Computed properties of Na3Sc3Ga2N6 (P-6)

This crystal was derived from Na3In3Ga2N6 (P-6; itself made from Sr3GaN3 by substitution) by replacing In by Sc.

How was it computed?
The geometry is from r2SCAN (VASP, 520 eV cutoff) under symmetry constraints. Single-point runs followed with the hybrid HSE06 (VASP). Values from PBEsol (VASP) and the machine-learned potential SevenNet-l3i5 follow a separate relaxation.

Computing times, on virtual CPUs of a shared Intel Xeon server
Method | k-points | One run
r2SCAN (VASP) | 6×6×7 | 6.9 min on 2 CPUs
PBEsol (VASP) | 6×6×7 | 2.8 min on 2 CPUs
revTPSS (VASP) | 6×6×7 | 6.2 min on 2 CPUs
HSE06 (VASP) | 3×3×4 | 7.6 min on 16 CPUs
SevenNet-l3i5 | n/a | 1 s on 1 CPU
One run is the wall time to compute the 14-atom cell from scratch, at fixed geometry with those k-points, plus any analysis of its bands, orbitals and charges, which differs between methods.

What does the calculation predict?
Property | Method and value
Band gap (eV) | r2SCAN gives 0.17, HSE06 gives 0.76, PBEsol gives 0.00
Formation energy (eV/atom) | r2SCAN gives −0.718, PBEsol gives −0.610, SevenNet-l3i5 gives −0.577
Volume per atom (Å³) | r2SCAN gives 13.34, PBEsol gives 13.16, SevenNet-l3i5 gives 13.81
Bulk modulus (GPa) | SevenNet-l3i5 gives 80

Local-orbital LDA in the program SIESTA disagrees on the formation energy, giving −1.002 eV/atom.

What is known of its stability?
At 0 K, SevenNet-l3i5 finds no imaginary vibration in a supercell of 28 atoms.

Where are the atoms?
The crystal is hexagonal (P-6). Its primitive cell in POSCAR format:
Na3Sc3Ga2N6
1.0
6.903 0 0
-3.4515 5.9781 0
0 0 4.5247
N Na Ga Sc
6 3 2 3
Direct
0.58 0.9654 0.5
0.9706 0.2542 0
0.2836 0.0294 0
0.0346 0.6146 0.5
0.3854 0.42 0.5
0.7458 0.7164 0
0.591 0.9772 0
0.3862 0.409 0
0.0228 0.6138 0
0 0 0
0.3333 0.6667 0.5
0.3355 0.0651 0.5
0.9349 0.2704 0.5
0.7296 0.6645 0.5

Sc has 4 N at 2.12 to 2.30 Å.